Relaxed structures from a DFT study of Ce on Hf's site in HfO2 (P21/c)

They can include metastable forms and reference structures, such as a clean host or a free molecule. Learned potentials proposed many of the starting structures, and made any amorphous part.

A periodic cell (CeHf23O48, charge -1, net moment 1 μB), relaxed in HSE06:
72
Lattice="5.9776 -5.1817 -5.2301 5.9776 5.1817 -5.2301 3.3847 0 10.4407" pbc="T T T"
O 8.45 0.839 -7.031
Hf 10.201 -0.204 -6.772
Hf 7.311 -2.782 -6.329
Hf 7.291 2.368 -6.33
O 9.044 -1.698 -6.081
O 10.859 1.231 -5.319
O 6.109 3.795 -5.261
O 11.356 -1.251 -5.116
O 6.227 -1.248 -5.123
O 8.071 -3.289 -4.472
O 8.024 1.758 -4.415
Hf 9.78 -2.344 -4.166
Hf 9.806 2.769 -4.149
Hf 6.871 0.212 -3.713
Hf 11.983 0.216 -3.707
O 8.624 -0.815 -3.44
O 5.289 1.282 -2.748
O 10.413 1.336 -2.72
O 5.204 -3.766 -2.638
O 5.821 -1.322 -2.509
O 10.897 -1.322 -2.506
O 5.672 3.725 -2.462
O 2.493 0.855 -1.795
O 7.608 0.866 -1.809
O 12.709 0.851 -1.815
O 7.674 -4.3 -1.648
Hf 14.432 -0.224 -1.561
Hf 4.225 -0.229 -1.535
Hf 9.33 -0.209 -1.533
Hf 6.443 -2.815 -1.083
Hf 6.426 2.349 -1.083
O 3.03 -1.72 -0.796
O 8.163 -1.712 -0.813
O 8.16 3.435 -0.818
O 4.868 1.246 -0.12
O 9.982 1.258 -0.12
O 5.36 -1.263 0.098
O 10.463 -1.251 0.102
O 7.169 1.725 0.818
O 12.286 1.741 0.807
O 7.147 -3.406 0.859
Hf 8.897 -2.371 1.077
Hf 8.895 2.795 1.067
Ce 0.929 0.143 1.486
Hf 5.998 0.201 1.534
Hf 11.123 0.218 1.507
O 12.848 -0.839 1.746
O 7.746 -0.842 1.787
O 7.732 4.323 1.778
O 2.836 -0.903 1.878
O 9.559 -3.853 2.457
O 4.445 1.346 2.495
O 9.542 1.34 2.484
O 10.034 -1.329 2.702
O 10.045 3.843 2.677
O 5.055 -1.345 2.753
O 6.749 0.875 3.417
Hf 3.394 -0.228 3.737
Hf 8.463 -0.217 3.687
Hf 5.597 -2.809 4.138
Hf 5.554 2.379 4.121
O 7.293 -1.706 4.42
O 7.22 3.474 4.392
O 9.046 -3.857 4.988
O 9.11 1.224 5.096
O 4.021 1.261 5.125
O 4.492 -1.26 5.333
O 6.303 1.712 6.023
Hf 8.053 -2.381 6.305
Hf 7.999 2.775 6.284
Hf 5.137 0.204 6.752
O 6.866 -0.879 7.028

A periodic cell (CeHf23O48, charge +1, net moment 1 μB), relaxed in HSE06:
72
Lattice="5.9776 -5.1817 -5.2301 5.9776 5.1817 -5.2301 3.3847 0 10.4407" pbc="T T T"
O 8.473 0.853 -7.047
Hf 10.202 -0.197 -6.768
Hf 7.326 -2.756 -6.34
Hf 7.306 2.367 -6.327
O 9.053 -1.705 -6.07
O 10.853 1.243 -5.337
O 6.082 3.85 -5.232
O 6.231 -1.234 -5.128
O 11.353 -1.249 -5.119
O 8.065 -3.365 -4.456
O 8.03 1.743 -4.424
Hf 9.791 -2.347 -4.161
Hf 9.803 2.76 -4.152
Hf 6.88 0.21 -3.704
Hf 11.99 0.197 -3.704
O 8.611 -0.842 -3.437
O 5.263 -3.804 -2.689
O 5.295 1.3 -2.719
O 10.436 1.324 -2.725
O 10.891 -1.35 -2.513
O 5.806 -1.328 -2.501
O 5.726 3.773 -2.483
O 12.725 0.818 -1.779
O 2.494 0.871 -1.801
O 7.616 0.867 -1.812
O 7.647 -4.306 -1.738
Hf 14.515 -0.131 -1.601
Hf 4.22 -0.224 -1.519
Hf 9.331 -0.205 -1.538
Hf 6.442 -2.798 -1.079
Hf 6.439 2.349 -1.069
O 3.024 -1.707 -0.782
O 8.168 -1.72 -0.806
O 8.153 3.445 -0.8
O 4.868 1.248 -0.104
O 9.988 1.253 -0.118
O 5.359 -1.265 0.109
O 10.479 -1.266 0.09
O 7.159 -3.437 0.848
O 7.179 1.716 0.81
O 12.297 1.743 0.801
Hf 8.879 -2.352 1.084
Hf 8.906 2.789 1.076
Ce 0.93 0.167 1.493
Hf 5.997 0.21 1.527
Hf 11.125 0.223 1.498
O 12.858 -0.858 1.714
O 7.725 -0.844 1.809
O 7.736 4.299 1.821
O 2.719 -0.91 1.855
O 9.562 -3.839 2.467
O 4.414 1.32 2.503
O 9.555 1.34 2.491
O 4.986 -1.336 2.742
O 10.035 -1.317 2.698
O 10.063 3.852 2.689
O 6.769 0.955 3.417
Hf 3.376 -0.258 3.735
Hf 8.471 -0.2 3.691
Hf 5.592 -2.806 4.142
Hf 5.441 2.326 4.116
O 7.292 -1.698 4.408
O 7.183 3.514 4.387
O 9.101 -3.854 5.027
O 3.979 1.235 5.126
O 9.096 1.262 5.104
O 4.5 -1.267 5.331
O 6.3 1.722 5.999
Hf 8.043 -2.359 6.298
Hf 8.022 2.736 6.348
Hf 5.16 0.2 6.748
O 6.875 -0.864 7.03

A periodic cell (CeHf23O48, charge +2), relaxed in DD-RSH-CAM:
72
Lattice="5.9776 -5.1817 -5.2301 5.9776 5.1817 -5.2301 3.3847 0 10.4407" pbc="T T T"
O 8.439 0.808 -7.029
Hf 10.116 -0.262 -6.709
Hf 7.292 2.347 -6.354
O 8.944 -1.843 -5.883
O 10.828 1.262 -5.347
O 6.104 3.799 -5.225
O 6.257 -1.296 -5.132
O 11.309 -1.249 -5.112
O 8.003 1.775 -4.437
Hf 9.768 2.751 -4.174
Hf 9.858 -2.322 -4.045
Hf 6.88 0.215 -3.724
Hf 12.004 0.231 -3.746
O 8.661 -0.76 -3.461
O 7.979 -3.284 -3.344
O 5.284 1.303 -2.727
O 10.467 1.342 -2.746
O 5.284 -3.864 -2.647
O 5.756 -1.298 -2.532
O 10.906 -1.322 -2.508
O 5.693 3.778 -2.466
O 7.908 -3.955 -2.069
O 7.629 0.926 -1.861
O 12.802 0.943 -1.923
O 2.435 0.87 -1.739
Hf 9.324 -0.169 -1.551
Hf 14.417 -0.244 -1.602
Hf 4.172 -0.192 -1.53
Hf 6.362 -2.71 -1.113
Hf 6.433 2.347 -1.086
O 3.015 -1.727 -0.804
O 8.093 -1.625 -0.816
O 8.107 3.589 -0.832
O 10.023 1.279 -0.151
O 4.852 1.265 -0.092
O 5.34 -1.273 0.082
O 10.433 -1.264 0.077
O 7.243 -3.585 0.582
O 7.217 1.684 0.735
O 12.374 1.643 0.752
Hf 8.869 -2.38 0.99
Hf 8.899 2.798 1.045
Ce 0.843 0.005 1.483
Hf 6.035 0.205 1.501
Hf 11.127 0.202 1.478
O 7.682 -0.947 1.817
O 2.753 -0.835 1.81
O 7.69 4.249 1.82
O 12.785 -0.961 1.875
O 9.539 -3.843 2.416
O 9.568 1.326 2.442
O 4.523 1.332 2.494
O 9.998 -1.317 2.646
O 4.988 -1.338 2.736
O 10.013 3.842 2.682
O 6.792 0.906 3.366
Hf 3.512 -0.259 3.698
Hf 8.445 -0.206 3.67
Hf 10.598 -2.715 3.955
Hf 5.631 -2.822 4.124
Hf 5.578 2.378 4.123
O 7.31 -1.697 4.464
O 7.21 3.522 4.455
O 9.258 -3.891 5.049
O 4.028 1.235 5.072
O 9.113 1.215 5.087
O 4.502 -1.28 5.321
O 6.291 1.667 6.004
Hf 8.048 -2.36 6.314
Hf 7.954 2.718 6.292
Hf 5.118 0.178 6.746
O 6.825 -0.897 7.055

A periodic cell (CeHf23O48), relaxed in DD-RSH-CAM:
72
Lattice="5.9776 -5.1817 -5.2301 5.9776 5.1817 -5.2301 3.3847 0 10.4407" pbc="T T T"
O 8.472 0.865 -7.05
Hf 10.185 -0.21 -6.762
Hf 7.305 -2.778 -6.339
Hf 7.301 2.368 -6.327
O 9.028 -1.699 -6.044
O 10.858 1.249 -5.337
O 6.148 3.848 -5.192
O 6.215 -1.255 -5.117
O 11.335 -1.254 -5.115
O 8.073 -3.38 -4.468
O 8.041 1.73 -4.434
Hf 9.786 -2.352 -4.153
Hf 9.793 2.766 -4.153
Hf 6.874 0.21 -3.707
Hf 11.991 0.212 -3.712
O 8.6 -0.857 -3.42
O 5.27 -3.803 -2.683
O 5.303 1.304 -2.74
O 10.426 1.328 -2.735
O 5.791 -1.323 -2.501
O 10.893 -1.327 -2.507
O 5.72 3.783 -2.476
O 2.497 0.874 -1.808
O 7.619 0.877 -1.826
O 12.726 0.87 -1.834
O 7.665 -4.286 -1.747
Hf 14.428 -0.222 -1.56
Hf 4.215 -0.216 -1.53
Hf 9.329 -0.209 -1.536
Hf 6.443 -2.794 -1.079
Hf 6.44 2.358 -1.083
O 3.023 -1.703 -0.779
O 8.153 -1.704 -0.799
O 8.154 3.462 -0.803
O 4.879 1.253 -0.12
O 9.995 1.26 -0.129
O 5.347 -1.265 0.109
O 10.457 -1.257 0.103
O 7.168 -3.441 0.813
O 7.183 1.711 0.793
O 12.3 1.721 0.784
Hf 8.895 -2.373 1.075
Hf 8.896 2.794 1.071
Ce 0.924 0.174 1.503
Hf 6.008 0.205 1.53
Hf 11.126 0.214 1.504
O 7.728 -0.868 1.808
O 12.841 -0.863 1.782
O 7.723 4.306 1.799
O 2.722 -0.902 1.863
O 9.562 -3.848 2.467
O 4.449 1.336 2.492
O 9.558 1.333 2.479
O 4.976 -1.339 2.742
O 10.028 -1.325 2.707
O 10.029 3.845 2.699
O 6.753 0.88 3.401
Hf 3.395 -0.224 3.736
Hf 8.461 -0.21 3.686
Hf 5.593 -2.808 4.133
Hf 5.565 2.38 4.125
O 7.287 -1.701 4.429
O 7.249 3.471 4.413
O 9.094 -3.884 5.031
O 9.124 1.241 5.093
O 4.021 1.257 5.114
O 4.484 -1.26 5.338
O 6.31 1.705 6.012
Hf 8.031 -2.366 6.3
Hf 8.001 2.773 6.291
Hf 5.136 0.206 6.754
O 6.853 -0.881 7.043

A periodic cell (CeHf23O48, charge -1, net moment 1 μB), relaxed in DD-RSH-CAM:
72
Lattice="5.9776 -5.1817 -5.2301 5.9776 5.1817 -5.2301 3.3847 0 10.4407" pbc="T T T"
O 8.456 0.852 -7.045
Hf 10.198 -0.199 -6.774
Hf 7.316 -2.777 -6.329
Hf 7.291 2.369 -6.329
O 9.038 -1.682 -6.068
O 10.868 1.234 -5.32
O 6.095 3.79 -5.257
O 6.218 -1.252 -5.118
O 11.347 -1.251 -5.112
O 8.083 -3.296 -4.487
O 8.03 1.746 -4.428
Hf 9.78 -2.343 -4.166
Hf 9.803 2.766 -4.148
Hf 6.873 0.208 -3.711
Hf 11.985 0.215 -3.708
O 8.617 -0.825 -3.426
O 5.297 1.278 -2.752
O 10.422 1.335 -2.723
O 5.213 -3.769 -2.639
O 5.812 -1.321 -2.505
O 10.888 -1.319 -2.502
O 5.658 3.723 -2.459
O 2.5 0.866 -1.808
O 7.614 0.877 -1.822
O 12.716 0.863 -1.829
O 7.687 -4.283 -1.665
Hf 14.425 -0.223 -1.564
Hf 4.222 -0.228 -1.535
Hf 9.326 -0.205 -1.533
Hf 6.448 -2.814 -1.082
Hf 6.428 2.353 -1.084
O 3.019 -1.707 -0.781
O 8.155 -1.699 -0.798
O 8.152 3.446 -0.804
O 4.878 1.247 -0.124
O 9.992 1.261 -0.124
O 5.35 -1.266 0.103
O 10.453 -1.253 0.105
O 7.155 -3.417 0.846
O 7.176 1.713 0.804
O 12.293 1.729 0.793
Hf 8.895 -2.373 1.076
Hf 8.891 2.792 1.067
Ce 0.935 0.138 1.473
Hf 6.002 0.198 1.536
Hf 11.125 0.216 1.507
O 7.74 -0.854 1.801
O 12.84 -0.849 1.757
O 7.724 4.312 1.791
O 2.836 -0.916 1.893
O 9.569 -3.854 2.452
O 4.456 1.345 2.491
O 9.55 1.338 2.481
O 10.026 -1.326 2.706
O 10.034 3.846 2.681
O 5.051 -1.341 2.759
O 6.757 0.885 3.404
Hf 3.391 -0.226 3.738
Hf 8.46 -0.216 3.689
Hf 5.601 -2.805 4.137
Hf 5.556 2.381 4.12
O 7.288 -1.696 4.435
O 7.211 3.484 4.406
O 9.056 -3.856 4.981
O 9.12 1.223 5.093
O 4.031 1.262 5.121
O 4.481 -1.262 5.337
O 6.309 1.699 6.009
Hf 8.05 -2.385 6.306
Hf 7.992 2.769 6.285
Hf 5.139 0.2 6.753
O 6.859 -0.891 7.043

A periodic cell (CeHf23O48, charge +1, net moment 1 μB), relaxed in DD-RSH-CAM:
72
Lattice="5.9776 -5.1817 -5.2301 5.9776 5.1817 -5.2301 3.3847 0 10.4407" pbc="T T T"
O 8.48 0.867 -7.058
Hf 10.2 -0.192 -6.77
Hf 7.336 -2.745 -6.341
Hf 7.304 2.372 -6.324
O 9.049 -1.689 -6.055
O 10.863 1.246 -5.34
O 6.064 3.855 -5.229
O 11.344 -1.251 -5.114
O 6.221 -1.234 -5.124
O 8.076 -3.377 -4.471
O 8.034 1.73 -4.438
Hf 9.788 -2.348 -4.161
Hf 9.796 2.757 -4.152
Hf 6.883 0.205 -3.702
Hf 11.997 0.195 -3.702
O 8.604 -0.853 -3.423
O 5.278 -3.81 -2.697
O 5.303 1.298 -2.719
O 10.446 1.321 -2.731
O 10.882 -1.354 -2.508
O 5.795 -1.327 -2.496
O 5.721 3.773 -2.477
O 7.65 -4.301 -1.756
O 12.737 0.834 -1.797
O 2.505 0.887 -1.818
O 7.624 0.876 -1.824
Hf 14.522 -0.11 -1.614
Hf 4.216 -0.223 -1.516
Hf 9.331 -0.202 -1.538
Hf 6.447 -2.798 -1.079
Hf 6.442 2.348 -1.065
O 3.011 -1.693 -0.767
O 8.163 -1.711 -0.793
O 8.146 3.449 -0.784
O 4.877 1.249 -0.105
O 10 1.253 -0.119
O 5.348 -1.269 0.113
O 10.476 -1.272 0.092
O 7.17 -3.447 0.833
O 7.187 1.702 0.797
O 12.306 1.733 0.789
Hf 8.877 -2.35 1.083
Hf 8.903 2.786 1.079
Ce 0.926 0.168 1.485
Hf 5.999 0.206 1.529
Hf 11.131 0.22 1.5
O 12.854 -0.869 1.728
O 7.717 -0.855 1.823
O 7.733 4.291 1.835
O 2.7 -0.928 1.868
O 9.577 -3.836 2.461
O 4.416 1.312 2.501
O 9.565 1.34 2.49
O 4.974 -1.337 2.745
O 10.023 -1.311 2.704
O 10.058 3.86 2.692
O 6.767 0.964 3.401
Hf 3.364 -0.265 3.734
Hf 8.461 -0.192 3.693
Hf 5.598 -2.806 4.141
Hf 5.43 2.314 4.109
O 7.286 -1.687 4.425
O 7.173 3.527 4.396
O 9.119 -3.849 5.022
O 3.985 1.23 5.12
O 9.1 1.267 5.104
O 4.49 -1.269 5.333
O 6.307 1.712 5.982
Hf 8.039 -2.359 6.298
Hf 8.021 2.731 6.36
Hf 5.168 0.197 6.746
O 6.87 -0.873 7.045
